Relaxed structures: Fe2Co

One point defect at a time was put into Fe2Co: Co vacancy; Fe-on-Co antisite. The perfect cell has 24 atoms. Its lattice was held, and the atoms relaxed.

Fe2Co (R32), relaxed in PBEsol (VASP):
{"group": "R32", "cell": {"a": 4.198, "c": 11.559}, "sites": [["Co", "6c", 0, 0, 0.3332], ["Fe", "3a", 0, 0, 0], ["Fe", "9e", 0, 0.6672, 0.5]]}

A neutral Co vacancy in Fe2Co (R32), 24-atom cell, spin-polarized, relaxed in PBEsol (VASP) (doubtful):
{"group": "R3", "cell": {"a": 8.396, "c": 11.559}, "sites": [["Co", "3a", 0, 0, 0.6671], ["Co", "9b", 0.0002, 0.4996, 0.3328], ["Co", "9b", 0.1672, 0.8314, 0.0006], ["Fe", "3a", 0, 0, 0.9997], ["Fe", "9b", 0.0002, 0.1648, 0.1689], ["Fe", "9b", 0.0004, 0.6677, 0.8334], ["Fe", "9b", 0.0008, 0.1681, 0.8333], ["Fe", "9b", 0.0023, 0.5004, 0.9997], ["Fe", "9b", 0.1624, 0.0002, 0.4979]]}

A neutral Fe-on-Co antisite in Fe2Co (R32), 24-atom cell, relaxed in PBEsol (VASP):
{"group": "R3", "cell": {"a": 8.396, "c": 11.559}, "sites": [["Co", "3a", 0, 0, 0.6666], ["Co", "9b", 0.0001, 0.5001, 0.3332], ["Co", "9b", 0.1668, 0.8332, 0.0002], ["Fe", "3a", 0, 0, 0.0001], ["Fe", "3a", 0, 0, 0.333], ["Fe", "9b", 0, 0.6665, 0.5], ["Fe", "9b", 0.0001, 0.1669, 0.8333], ["Fe", "9b", 0.0003, 0.5003, 0], ["Fe", "9b", 0.1666, 0.0001, 0.4994], ["Fe", "9b", 0.1667, 0.4997, 0.8339]]}
